Relaxed structures: NiFe

The outermost plane of Fe on both faces of a (101) film of NiFe was replaced by Ru or Pt. The film has 8 atoms in its cell. They relaxed, at the in-plane lattice that an earlier step gave it.

A (101) film of NiFe, about 8 Å thick, with Pt for the outermost Fe, spin-polarized, relaxed in PBE (VASP):
8
Lattice="4.3716 0 0 0 2.5144 0 0 0 19.1419" pbc="T T F"
Pt 2.947 0 6.366
Ni 0.762 1.257 6.451
Fe 1.523 0 8.502
Ni 3.726 1.257 8.581
Fe 4.36 0 10.64
Ni 2.158 1.257 10.561
Ni 0.75 1.257 12.69
Pt 2.937 0 12.776
